Relaxed structures: C

In a sheet of pure C, one C atom in 54 was replaced by B, N or As. All runs used one cell of 54 atoms, in which the atoms and the in-plane lattice relaxed.

B substituting for C in a sheet of C, 1 in 54, relaxed in PBE:
54
Lattice="11.1318 6.4269 0 -11.1318 6.4269 0 0 0 13" pbc="T T F"
B 0 0 6.5
C -1.291 0.745 6.5
C 1.291 0.745 6.5
C -3.722 2.149 6.5
C 3.722 2.149 6.5
C -1.259 2.158 6.5
C 1.259 2.158 6.5
C -4.953 2.86 6.5
C -2.487 2.873 6.5
C 0 2.86 6.5
C 2.487 2.873 6.5
C 4.953 2.86 6.5
C -7.425 4.287 6.5
C -4.952 4.288 6.5
C -2.482 4.295 6.5
C 0 4.28 6.5
C 2.482 4.295 6.5
C 4.952 4.288 6.5
C 7.425 4.287 6.5
C -8.655 4.997 6.5
C -6.183 5.001 6.5
C -3.716 5.003 6.5
C -1.239 4.999 6.5
C 1.239 4.999 6.5
C 3.716 5.003 6.5
C 6.183 5.001 6.5
C 8.655 4.997 6.5
C -8.633 6.438 6.5
C -6.172 6.429 6.5
C -3.711 6.427 6.5
C -1.237 6.421 6.5
C 1.237 6.421 6.5
C 3.711 6.427 6.5
C 6.172 6.429 6.5
C 8.633 6.438 6.5
C -7.4 7.145 6.5
C -4.941 7.144 6.5
C -2.475 7.134 6.5
C 0 7.135 6.5
C 2.475 7.134 6.5
C 4.941 7.144 6.5
C 7.4 7.145 6.5
C -4.942 8.572 6.5
C -2.478 8.557 6.5
C 0 8.556 6.5
C 2.478 8.557 6.5
C 4.942 8.572 6.5
C -3.709 9.282 6.5
C -1.244 9.263 6.5
C 1.244 9.263 6.5
C 3.709 9.282 6.5
C -1.239 10.684 6.5
C 1.239 10.684 6.5
C 0 11.364 6.5

N substituting for C in a sheet of C, 1 in 54, relaxed in PBE:
54
Lattice="11.0857 6.4003 0 -11.0857 6.4003 0 0 0 13" pbc="T T F"
N 0 0 6.5
C -1.22 0.704 6.5
C 1.22 0.704 6.5
C -3.694 2.132 6.5
C -1.223 2.125 6.5
C 1.223 2.125 6.5
C 3.694 2.132 6.5
C -4.926 2.844 6.5
C -2.46 2.837 6.5
C 0 2.847 6.5
C 2.46 2.837 6.5
C 4.926 2.844 6.5
C -7.392 4.268 6.5
C -4.927 4.268 6.5
C -2.461 4.262 6.5
C 0 4.265 6.5
C 2.461 4.262 6.5
C 4.927 4.268 6.5
C 7.392 4.268 6.5
C -8.62 4.977 6.5
C -6.159 4.979 6.5
C -3.693 4.976 6.5
C -1.233 4.978 6.5
C 1.233 4.978 6.5
C 3.693 4.976 6.5
C 6.159 4.979 6.5
C 8.62 4.977 6.5
C -8.634 6.397 6.5
C -6.164 6.4 6.5
C -3.695 6.4 6.5
C -1.232 6.4 6.5
C 1.232 6.4 6.5
C 3.695 6.4 6.5
C 6.164 6.4 6.5
C 8.634 6.397 6.5
C -7.399 7.112 6.5
C -4.929 7.111 6.5
C -2.463 7.114 6.5
C 0 7.112 6.5
C 2.463 7.114 6.5
C 4.929 7.111 6.5
C 7.399 7.112 6.5
C -4.927 8.533 6.5
C -2.461 8.538 6.5
C 0 8.536 6.5
C 2.461 8.538 6.5
C 4.927 8.533 6.5
C -3.694 9.244 6.5
C 3.694 9.244 6.5
C -1.227 9.252 6.5
C 1.227 9.252 6.5
C -1.229 10.679 6.5
C 1.229 10.679 6.5
C 0 11.392 6.5

As substituting for C in a sheet of C, 1 in 54, relaxed in PBE:
54
Lattice="11.1106 6.4147 0 -11.1106 6.4147 0 0 0 13" pbc="T T F"
C -4.945 2.858 6.333
C 4.942 2.858 6.333
C -4.947 4.283 6.318
C 4.944 4.283 6.318
C -3.71 4.995 6.295
C 3.707 4.995 6.295
C -3.705 6.419 6.281
C -1.235 6.411 6.318
C 1.232 6.411 6.318
C 3.702 6.419 6.281
C -4.935 7.135 6.295
C -2.47 7.125 6.295
C -0.002 7.125 6.333
C 2.467 7.125 6.295
C 4.932 7.135 6.295
C -4.933 8.562 6.318
C 4.93 8.562 6.318
C -3.716 2.148 6.405
C 3.713 2.148 6.405
C -2.476 4.286 6.355
C 2.473 4.286 6.355
C -6.176 4.996 6.377
C -1.237 4.99 6.377
C 1.234 4.99 6.377
C 6.173 4.996 6.377
C -6.167 6.42 6.355
C 6.163 6.42 6.355
C -2.473 8.549 6.355
C -0.002 8.545 6.405
C 2.47 8.549 6.355
C -3.702 9.27 6.377
C 3.699 9.27 6.377
C -2.484 2.868 6.458
C 2.48 2.868 6.458
C -7.418 4.286 6.485
C -0.002 4.27 6.485
C 7.415 4.286 6.485
C -7.391 7.136 6.458
C 7.388 7.136 6.458
C -1.241 9.252 6.458
C 1.238 9.252 6.458
C -1.271 2.168 6.736
C 1.268 2.168 6.736
C -0.002 2.871 6.712
C -8.629 4.985 6.712
C 8.626 4.985 6.712
C -8.603 6.436 6.736
C 8.6 6.436 6.736
C -1.241 10.652 6.736
C 1.238 10.652 6.736
C -1.377 0.798 7.025
C 1.374 0.798 7.025
C -0.002 11.245 7.025
As -0.002 0.004 8.1
